Relaxed structures: In4Ga3N7

In In4Ga3N7, one In atom in 12 (site 3 of 4) was replaced by Ti, Sn or Hg. All runs used one cell of 42 atoms, in which the atoms and the lattice relaxed.

In4Ga3N7 (Cm), relaxed in r2SCAN:
{"group": "Cm", "cell": {"a": 5.853, "b": 3.38, "c": 19.58, "beta": 95.72}, "sites": [["Ga", "2a", 0.07, 0.5, 0.71], ["Ga", "2a", 0.3599, 0.5, 0.5798], ["Ga", "2a", 0.4975, 0.5, 0.9924], ["In", "2a", 0.1465, 0, 0.4395], ["In", "2a", 0.2114, 0.5, 0.1344], ["In", "2a", 0.284, 0, 0.8519], ["In", "2a", 0.429, 0, 0.287], ["N", "2a", 0.0368, 0.5, 0.6103], ["N", "2a", 0.1098, 0, 0.3294], ["N", "2a", 0.1742, 0.5, 0.0227], ["N", "2a", 0.2468, 0, 0.7404], ["N", "2a", 0.3271, 0.5, 0.4813], ["N", "2a", 0.3923, 0, 0.1769], ["N", "2a", 0.4646, 0.5, 0.8939]]}

In4Ga3N7 (Cm), relaxed in PBEsol:
{"group": "Cm", "cell": {"a": 5.844, "b": 3.374, "c": 19.554, "beta": 95.72}, "sites": [["Ga", "2a", 0.0701, 0.5, 0.7103], ["Ga", "2a", 0.36, 0.5, 0.58], ["Ga", "2a", 0.4975, 0.5, 0.9926], ["In", "2a", 0.1464, 0, 0.4392], ["In", "2a", 0.2114, 0.5, 0.1343], ["In", "2a", 0.284, 0, 0.8519], ["In", "2a", 0.429, 0, 0.2868], ["N", "2a", 0.0367, 0.5, 0.6103], ["N", "2a", 0.1098, 0, 0.3293], ["N", "2a", 0.1743, 0.5, 0.0229], ["N", "2a", 0.2468, 0, 0.7405], ["N", "2a", 0.327, 0.5, 0.4811], ["N", "2a", 0.3923, 0, 0.1769], ["N", "2a", 0.4646, 0.5, 0.8939]]}

In4Ga3N7 (started in Cm), relaxed in r2SCAN+SOC:
{"group": "R3m", "cell": {"a": 3.379, "c": 58.431}, "sites": [["Ga", "3a", 0, 0, 0.0025], ["Ga", "3a", 0, 0, 0.1401], ["Ga", "3a", 0, 0, 0.43], ["In", "3a", 0, 0, 0.2885], ["In", "3a", 0, 0, 0.571], ["In", "3a", 0, 0, 0.716], ["In", "3a", 0, 0, 0.8535], ["N", "3a", 0, 0, 0.0354], ["N", "3a", 0, 0, 0.1729], ["N", "3a", 0, 0, 0.3258], ["N", "3a", 0, 0, 0.4632], ["N", "3a", 0, 0, 0.6077], ["N", "3a", 0, 0, 0.7532], ["N", "3a", 0, 0, 0.8902]]}

In4Ga3N7 (started in Cm), relaxed in HSE06:
{"group": "R3m", "cell": {"a": 3.375, "c": 58.294}, "sites": [["Ga", "3a", 0, 0, 0.57], ["Ga", "3a", 0, 0, 0.8598], ["Ga", "3a", 0, 0, 0.9976], ["In", "3a", 0, 0, 0.1464], ["In", "3a", 0, 0, 0.2841], ["In", "3a", 0, 0, 0.429], ["In", "3a", 0, 0, 0.7116], ["N", "3a", 0, 0, 0.1097], ["N", "3a", 0, 0, 0.2469], ["N", "3a", 0, 0, 0.3923], ["N", "3a", 0, 0, 0.5367], ["N", "3a", 0, 0, 0.6744], ["N", "3a", 0, 0, 0.8268], ["N", "3a", 0, 0, 0.9646]]}

Ti substituting for In (site 3 of 4) in In4Ga3N7 (Cm), 1 in 12, relaxed in r2SCAN:
42
Lattice="-5.0517 2.916 0.0004 5.0522 2.9169 -0.0008 -1.6817 -0.9709 -19.4493" pbc="T T T"
N -0.009 0.008 -18.98
N -1.682 2.905 -18.98
N 1.698 2.924 -18.981
In -0.023 0.016 -16.817
In -1.682 2.888 -16.817
In 1.711 2.932 -16.818
N 1.686 0.974 -16.021
N 0.002 3.89 -16.021
N -1.682 0.973 -15.766
In 1.686 0.973 -13.903
In 0.002 3.889 -13.903
Ti -1.682 0.973 -13.833
N -3.232 1.868 -13.116
N -0.133 1.868 -13.117
N 3.37 2.1 -13.117
In -3.358 1.94 -10.918
In -0.007 1.94 -10.918
In 3.37 1.955 -10.918
N -5.042 2.912 -10.113
N -1.682 2.926 -10.114
N 1.678 2.913 -10.115
Ga -5.047 2.915 -8.176
Ga -1.683 2.921 -8.177
Ga 1.682 2.915 -8.177
N -1.683 0.973 -7.599
N 1.685 0.973 -7.593
N 0.001 3.889 -7.593
Ga -1.683 0.973 -5.644
Ga 1.684 0.973 -5.64
Ga 0.001 3.888 -5.64
N -3.367 1.944 -5.056
N 0 1.944 -5.052
N 3.369 1.946 -5.057
In -3.367 1.944 -2.878
In 0 1.944 -2.871
In 3.368 1.945 -2.879
N 1.687 2.918 -2.05
N -5.051 2.913 -2.049
N -1.686 2.918 -2.05
Ga -5.052 2.914 -0.13
Ga -1.685 2.917 -0.13
Ga 1.685 2.917 -0.131

Ti substituting for In (site 3 of 4) in In4Ga3N7 (Cm), 1 in 12, relaxed in PBEsol:
42
Lattice="-5.0431 2.911 0.0005 5.0437 2.912 -0.001 -1.6784 -0.969 -19.4137" pbc="T T T"
N -0.009 0.008 -18.942
N -1.678 2.9 -18.942
N 1.695 2.92 -18.942
In -0.024 0.017 -16.785
In -1.678 2.882 -16.785
In 1.71 2.928 -16.785
N 1.684 0.972 -15.991
N 0.003 3.883 -15.991
N -1.679 0.972 -15.733
In 1.683 0.972 -13.878
In 0.002 3.883 -13.878
Ti -1.679 0.971 -13.809
N -3.225 1.864 -13.094
N -0.133 1.864 -13.094
N 3.364 2.098 -13.095
In -3.351 1.937 -10.904
In -0.007 1.937 -10.904
In 3.364 1.952 -10.905
N -5.033 2.907 -10.101
N -1.679 2.922 -10.101
N 1.675 2.908 -10.102
Ga -5.038 2.91 -8.162
Ga -1.68 2.916 -8.163
Ga 1.679 2.91 -8.164
N -1.68 0.971 -7.588
N 1.682 0.972 -7.581
N 0.002 3.882 -7.581
Ga -1.68 0.971 -5.63
Ga 1.682 0.971 -5.626
Ga 0.001 3.882 -5.626
N -3.361 1.941 -5.045
N 0 1.941 -5.041
N 3.363 1.942 -5.046
In -3.361 1.941 -2.873
In 0 1.941 -2.866
In 3.363 1.942 -2.874
N -5.042 2.908 -2.045
N -1.683 2.914 -2.045
N 1.684 2.913 -2.046
Ga -5.043 2.909 -0.124
Ga -1.683 2.912 -0.125
Ga 1.683 2.912 -0.125

Ti substituting for In (site 3 of 4) in In4Ga3N7 (Cm), 1 in 12, relaxed in HSE06:
42
Lattice="-5.0463 2.9137 -0.0001 5.0462 2.9134 0.0002 -1.6827 -0.9715 -19.3943" pbc="T T T"
N -0.012 0.006 -18.916
N -1.683 2.9 -18.916
N 1.693 2.92 -18.916
In -0.022 0.012 -16.761
In -1.683 2.889 -16.761
In 1.703 2.926 -16.761
N 1.682 0.971 -15.973
N -0.001 3.884 -15.973
N -1.683 0.971 -15.729
In 1.682 0.971 -13.861
In -0.001 3.884 -13.861
Ti -1.682 0.971 -13.803
N -3.227 1.862 -13.089
N -0.138 1.862 -13.089
N 3.364 2.101 -13.089
In -3.355 1.936 -10.895
In -0.011 1.936 -10.894
In 3.364 1.954 -10.894
N -5.038 2.908 -10.099
N -1.683 2.923 -10.099
N 1.673 2.908 -10.099
Ga -5.043 2.911 -8.161
Ga -1.683 2.918 -8.161
Ga 1.678 2.911 -8.161
N -1.682 0.971 -7.579
N 1.682 0.971 -7.571
N 0 3.884 -7.571
Ga -1.682 0.971 -5.625
Ga 1.681 0.971 -5.621
Ga 0 3.884 -5.621
N -3.364 1.942 -5.031
N -0.001 1.942 -5.027
N 3.364 1.943 -5.031
In -3.364 1.942 -2.863
In 0 1.942 -2.856
In 3.364 1.943 -2.862
N -5.046 2.91 -2.047
N -1.685 2.915 -2.047
N 1.684 2.915 -2.047
Ga -5.046 2.912 -0.125
Ga -1.684 2.914 -0.124
Ga 1.683 2.914 -0.124

Sn substituting for In (site 3 of 4) in In4Ga3N7 (Cm), 1 in 12, relaxed in r2SCAN:
42
Lattice="-5.0718 2.9277 0.0004 5.0723 2.9285 -0.0007 -1.6887 -0.975 -19.5132" pbc="T T T"
N -0.003 0.004 -19.07
N -1.689 2.923 -19.07
N 1.698 2.932 -19.07
In -5.069 2.928 -16.906
In -1.689 2.93 -16.906
In 1.692 2.929 -16.906
N 1.693 0.977 -16.072
N 0.002 3.905 -16.072
N -1.689 0.977 -15.987
Sn -1.689 0.977 -13.907
In 1.692 0.977 -13.944
In 0.002 3.905 -13.944
N -3.336 1.927 -13.105
N -0.043 1.927 -13.105
N 3.383 2.004 -13.106
In -3.377 1.951 -10.915
In -0.001 1.951 -10.915
In 3.383 1.956 -10.916
N -5.067 2.926 -10.119
N -1.689 2.932 -10.119
N 1.689 2.927 -10.119
Ga -5.069 2.927 -8.183
Ga -1.69 2.93 -8.183
Ga 1.69 2.928 -8.183
N -1.69 0.976 -7.606
N 1.691 0.977 -7.603
N 0.001 3.904 -7.603
Ga -1.69 0.976 -5.652
Ga 1.691 0.977 -5.651
Ga 0.001 3.904 -5.651
N -3.38 1.952 -5.069
N 0 1.952 -5.068
N 3.382 1.953 -5.07
In -3.381 1.952 -2.892
In 0 1.952 -2.89
In 3.382 1.953 -2.893
N -5.071 2.926 -2.072
N -1.691 2.929 -2.073
N 1.692 2.929 -2.073
Ga 0 0 -0.154
Ga -1.691 2.928 -0.154
Ga 1.691 2.928 -0.155

Sn substituting for In (site 3 of 4) in In4Ga3N7 (Cm), 1 in 12, relaxed in PBEsol:
42
Lattice="-5.0646 2.9234 0.0005 5.0652 2.9244 -0.0009 -1.6858 -0.9733 -19.4789" pbc="T T T"
N -0.003 0.004 -19.034
N -1.686 2.919 -19.034
N 1.696 2.928 -19.035
In -5.061 2.924 -16.875
In -1.686 2.926 -16.876
In 1.69 2.925 -16.876
N -1.686 0.976 -15.964
N 1.691 0.976 -16.044
N 0.003 3.9 -16.044
Sn -1.686 0.975 -13.884
In 1.69 0.976 -13.922
In 0.002 3.899 -13.922
N -3.335 1.927 -13.083
N -0.038 1.927 -13.083
N 3.378 1.997 -13.084
In -3.372 1.948 -10.9
In -0.001 1.949 -10.9
In 3.378 1.954 -10.901
N -5.06 2.922 -10.105
N -1.687 2.929 -10.106
N 1.687 2.923 -10.106
Ga -5.062 2.923 -8.168
Ga -1.687 2.926 -8.168
Ga 1.688 2.924 -8.169
N -1.687 0.975 -7.594
N 1.689 0.975 -7.591
N 0.001 3.899 -7.591
Ga -1.687 0.975 -5.638
Ga 1.689 0.975 -5.637
Ga 0.001 3.899 -5.637
N -3.375 1.949 -5.058
N 0.001 1.95 -5.056
N 3.378 1.95 -5.059
In -3.376 1.949 -2.887
In 0 1.949 -2.884
In 3.377 1.95 -2.888
N -5.064 2.922 -2.069
N -1.689 2.925 -2.069
N 1.69 2.925 -2.07
Ga 0 -0.001 -0.149
Ga -1.689 2.924 -0.149
Ga 1.689 2.924 -0.15

Sn substituting for In (site 3 of 4) in In4Ga3N7 (Cm), 1 in 12, relaxed in HSE06:
42
Lattice="-5.066 2.9249 -0.0001 5.066 2.9248 0.0001 -1.689 -0.9752 -19.4602" pbc="T T T"
N -0.006 0.003 -19.007
N -1.689 2.919 -19.007
N 1.693 2.928 -19.007
In -5.065 2.924 -16.852
In -1.689 2.926 -16.852
In 1.687 2.924 -16.852
N 1.688 0.975 -16.026
N 0 3.9 -16.026
N -1.689 0.975 -15.942
Sn -1.689 0.975 -13.87
In 1.688 0.975 -13.905
In 0 3.9 -13.905
N -3.332 1.923 -13.076
N -0.046 1.923 -13.076
N 3.377 2.003 -13.076
In -3.374 1.948 -10.892
In -0.003 1.948 -10.891
In 3.377 1.953 -10.892
N -5.063 2.923 -10.105
N -1.689 2.929 -10.105
N 1.685 2.923 -10.105
Ga -5.065 2.924 -8.167
Ga -1.689 2.927 -8.167
Ga 1.687 2.924 -8.167
N -1.689 0.975 -7.589
N 1.688 0.975 -7.586
N 0 3.9 -7.586
Ga -1.689 0.975 -5.635
Ga 1.688 0.975 -5.634
Ga 0 3.9 -5.634
N -3.377 1.95 -5.049
N 0 1.95 -5.047
N 3.377 1.95 -5.048
In -3.377 1.95 -2.878
In 0 1.95 -2.875
In 3.377 1.95 -2.878
N -5.066 2.924 -2.071
N -1.69 2.926 -2.071
N 1.689 2.925 -2.071
Ga 0 0 -0.149
Ga -1.689 2.925 -0.149
Ga 1.689 2.925 -0.149

Hg substituting for In (site 3 of 4) in In4Ga3N7 (Cm), 1 in 12, relaxed in r2SCAN:
42
Lattice="-5.0604 2.9215 -0.0001 5.0606 2.9217 0.0001 -1.6872 -0.9741 -19.6046" pbc="T T T"
N -5.052 2.916 -19.184
N -1.687 2.931 -19.184
N 1.678 2.916 -19.184
In -5.042 2.911 -17.004
In -1.687 2.943 -17.004
In 1.668 2.911 -17.004
N -1.687 0.974 -16.293
N 1.687 0.974 -16.132
N 0 3.895 -16.132
Hg -1.687 0.974 -14.094
In 1.687 0.974 -13.989
In 0 3.895 -13.989
N -3.432 1.981 -13.088
N 0.058 1.981 -13.088
N -1.687 4.801 -13.088
In -3.374 1.948 -10.964
In 0 1.948 -10.964
In 3.374 1.947 -10.964
N -0.003 0.002 -10.132
N -1.687 2.918 -10.132
N 1.69 2.923 -10.132
Ga -0.001 0.001 -8.213
Ga -1.687 2.92 -8.213
Ga 1.688 2.922 -8.212
N -1.687 0.974 -7.615
N 1.687 0.974 -7.618
N 0 3.896 -7.618
Ga -1.687 0.974 -5.673
Ga 1.687 0.974 -5.675
Ga 0 3.896 -5.675
N -3.374 1.948 -5.08
N 0 1.948 -5.084
N 3.374 1.947 -5.08
In -3.374 1.948 -2.906
In 0 1.948 -2.912
In 3.374 1.948 -2.906
N 0 0.002 -2.089
N -1.685 2.92 -2.089
N 1.685 2.92 -2.089
Ga 0 0.003 -0.167
Ga -1.685 2.92 -0.167
Ga 1.684 2.92 -0.167

Hg substituting for In (site 3 of 4) in In4Ga3N7 (Cm), 1 in 12, relaxed in PBEsol:
42
Lattice="-5.0521 2.9167 -0.0001 5.0522 2.9169 0.0002 -1.6846 -0.9726 -19.5663" pbc="T T T"
N -5.045 2.912 -19.142
N -1.685 2.925 -19.142
N 1.676 2.912 -19.142
In -5.036 2.907 -16.967
In -1.684 2.935 -16.967
In 1.667 2.907 -16.967
N -1.685 0.972 -16.245
N 1.684 0.972 -16.1
N 0 3.889 -16.1
Hg -1.684 0.972 -14.062
In 1.684 0.972 -13.963
In 0 3.889 -13.963
N -3.418 1.973 -13.071
N 0.049 1.973 -13.071
N -1.684 4.804 -13.07
In -3.369 1.945 -10.951
In 0.001 1.945 -10.951
In -1.684 4.86 -10.951
N -0.004 0.002 -10.119
N -1.684 2.913 -10.119
N 1.687 2.919 -10.119
Ga -0.001 0.001 -8.198
Ga -1.684 2.915 -8.198
Ga 1.685 2.917 -8.198
N -1.684 0.972 -7.602
N 1.684 0.972 -7.605
N 0 3.889 -7.605
Ga -1.685 0.972 -5.658
Ga 1.684 0.972 -5.66
Ga 0 3.89 -5.66
N -3.368 1.945 -5.068
N 0 1.945 -5.072
N 3.368 1.944 -5.068
In -3.368 1.944 -2.9
In 0 1.945 -2.906
In 3.368 1.944 -2.9
N 0 0.002 -2.084
N -1.682 2.915 -2.084
N 1.682 2.916 -2.084
Ga 0 0.003 -0.16
Ga -1.682 2.915 -0.16
Ga 1.682 2.915 -0.16

Hg substituting for In (site 3 of 4) in In4Ga3N7 (Cm), 1 in 12, relaxed in r2SCAN+SOC:
42
Lattice="-5.0591 2.9207 -0.0001 5.0592 2.9209 0.0001 -1.6868 -0.9738 -19.598" pbc="T T T"
N -5.052 2.916 -19.176
N -1.687 2.93 -19.176
N 1.678 2.916 -19.176
In -5.042 2.91 -16.997
In -1.687 2.941 -16.996
In 1.669 2.911 -16.996
N -1.687 0.973 -16.281
N 1.686 0.973 -16.127
N 0 3.894 -16.127
Hg -1.687 0.973 -14.088
In 1.686 0.974 -13.985
In 0 3.894 -13.985
N -3.427 1.978 -13.086
N 0.054 1.978 -13.087
N -1.687 4.806 -13.086
In -3.373 1.947 -10.962
In 0 1.947 -10.962
In 3.373 1.947 -10.962
N -0.003 0.002 -10.131
N -1.686 2.917 -10.131
N 1.689 2.922 -10.13
Ga -0.001 0.001 -8.211
Ga -1.686 2.919 -8.211
Ga 1.687 2.921 -8.211
N -1.687 0.973 -7.613
N 1.687 0.974 -7.616
N 0 3.895 -7.616
Ga -1.687 0.973 -5.671
Ga 1.687 0.973 -5.673
Ga 0 3.895 -5.673
N -3.373 1.947 -5.078
N 0 1.947 -5.082
N 3.373 1.947 -5.078
In -3.373 1.947 -2.905
In 0 1.947 -2.91
In 3.373 1.947 -2.904
N 0 0.002 -2.088
N -1.684 2.919 -2.088
N 1.684 2.92 -2.088
Ga 0 0.003 -0.166
Ga -1.684 2.919 -0.166
Ga 1.684 2.92 -0.166

Hg substituting for In (site 3 of 4) in In4Ga3N7 (Cm), 1 in 12, relaxed in HSE06:
42
Lattice="-5.0557 2.9189 0 5.0557 2.9189 0 -1.6852 -0.973 -19.5443" pbc="T T T"
N -5.048 2.914 -19.114
N -1.685 2.928 -19.114
N 1.678 2.914 -19.114
In -5.044 2.912 -16.942
In -1.685 2.933 -16.942
In 1.673 2.912 -16.942
N -1.685 0.973 -16.22
N 1.685 0.973 -16.087
N 0 3.892 -16.087
Hg -1.685 0.973 -14.021
In 1.685 0.973 -13.954
In 0 3.892 -13.954
N -3.432 1.981 -13.057
N 0.061 1.981 -13.058
N -1.685 4.794 -13.057
In -3.372 1.947 -10.934
In 0.002 1.947 -10.934
In -1.685 4.863 -10.934
N -0.004 0.003 -10.119
N -1.685 2.914 -10.119
N 1.689 2.921 -10.119
Ga -0.002 0.001 -8.195
Ga -1.685 2.917 -8.195
Ga 1.687 2.92 -8.195
N -1.685 0.973 -7.597
N 1.685 0.973 -7.601
N 0 3.892 -7.601
Ga -1.686 0.973 -5.654
Ga 1.686 0.973 -5.656
Ga 0 3.892 -5.656
N -3.371 1.946 -5.058
N 0 1.946 -5.061
N 3.37 1.946 -5.058
In -3.371 1.946 -2.891
In 0 1.946 -2.896
In 3.37 1.946 -2.891
N 0 0.002 -2.087
N -1.683 2.918 -2.087
N 1.684 2.918 -2.087
Ga 0 0.002 -0.162
Ga -1.683 2.918 -0.162
Ga 1.683 2.918 -0.162
